Trigonal SrNiSeO6 from first principles

SrNiSeO6 was modelled from SrNiTeO6 (P312) by replacing Te by Se.

How was it computed?
We optimised the atoms and lattice with plane-wave r2SCAN in VASP, keeping the symmetry. We then ran G0W0@PBE (ABINIT) on the result. For comparison we relaxed it with PBEsol (VASP).

Computing times, on virtual CPUs of a shared AMD EPYC server
Method | k-points | One run
r2SCAN (VASP) | 6×6×4 | not given
PBEsol (VASP) | 6×6×4 | not given
MS1 (VASP) | 6×6×4 | not given
revTPSS (VASP) | 6×6×4 | not given
DD-RSH-CAM (VASP) | 3×3×3 | not given
HSE06 (VASP) | 4×4×3 | not given
G0W0@PBE (ABINIT) | 3×3×2 | 40 min on 8 CPUs
evGW0@r2SCAN (VASP) | 3×3×2 | not given
RPA@r2SCAN (VASP) | n/a | not given
PBEsol+DMFT (w2dynamics) | 10×10×8 | not given
One run is the wall time to compute the 9-atom cell from scratch, at fixed geometry with those k-points, plus any analysis of its bands, orbitals and charges, which differs between methods. One run of DD-RSH-CAM (VASP) leaves out the run for its permittivity. Semilocal runs correct the energies, forces and stresses of HSE06 (VASP) for a coarse k-mesh, and a single run's time leaves them out. The RPA's time for a cell covers about twenty starts of its program, on the primitive cell and several k-meshes, which count as one run. DMFT's k-points and times are for primitive cells, which can have fewer atoms, and one run covers its bands and all the iterations of its loop.

The G0W0@PBE gap is rough, as its k-mesh is coarse. The properties listed below are for a state with no moment on Ni.

What does the calculation predict?
Property | r2SCAN | G0W0@PBE | PBEsol
Band gap (eV) | 1.55 | 2.51 | 1.09
Formation energy (eV/atom) | −1.482 | n/a | −1.408
Volume per atom (Å³) | 12.32 | n/a | 12.28
Bulk modulus (GPa) | 122 | n/a | 116
Harmonic-mean electron mass (m_e) | 2.229 | n/a | 2.003
Harmonic-mean hole mass (m_e) | 2.82 | n/a | 2.78

In r2SCAN the gap is nearly direct; the valence edge is mainly O p and Ni d; the conduction edge is mainly Ni d and O p. The self-consistent evGW0@r2SCAN in the program VASP gives a band gap of 3.36 eV. The hybrid DD-RSH-CAM in the program VASP disagrees on the band gap, giving 4.23 eV. The hybrid HSE06 in the program VASP disagrees on the band gap, giving 3.14 eV. Dynamical mean-field theory (PBEsol+DMFT in w2dynamics; U = 8.9 eV and J = 0.93 eV on Ni d; a static U of 8 eV on O p and 3 eV on Se p) describes the paramagnet at 600 K. Such results depend on U and J, and a gap is typically 0.6 eV off. The paramagnet is an insulator, whose states are 48% Ni d just below the gap and 44% just above. It has a gap of about 1.8 eV and no large unscreened d moment.

What is known of its stability?
At 0 K, PBEsol finds no imaginary vibration at the zone centre. The RPA's numerical error is about 5 meV per atom in a crystal with a clear gap and 15 in one without, or at times three times that, so it doesn't resolve smaller differences. Its formation energies count from magnetic elements whose own energies can be 0.1 to 0.2 eV per atom off. In RPA@r2SCAN (VASP), at the r2SCAN geometry, this crystal's formation energy from the elements is −1.427 eV/atom.

Where are the atoms?
data_SrNiSeO6
_symmetry_space_group_name_H-M 'P312'
_symmetry_Int_Tables_number 149
_cell_length_a 4.848
_cell_length_b 4.848
_cell_length_c 5.447
_cell_angle_alpha 90
_cell_angle_beta 90
_cell_angle_gamma 120
loop_
_atom_site_label
_atom_site_fract_x
_atom_site_fract_y
_atom_site_fract_z
O1 0.626 0.0102 0.3115
Ni1 0.3333 0.6667 0.5
Sr1 0 0 0
Se1 0.6667 0.3333 0.5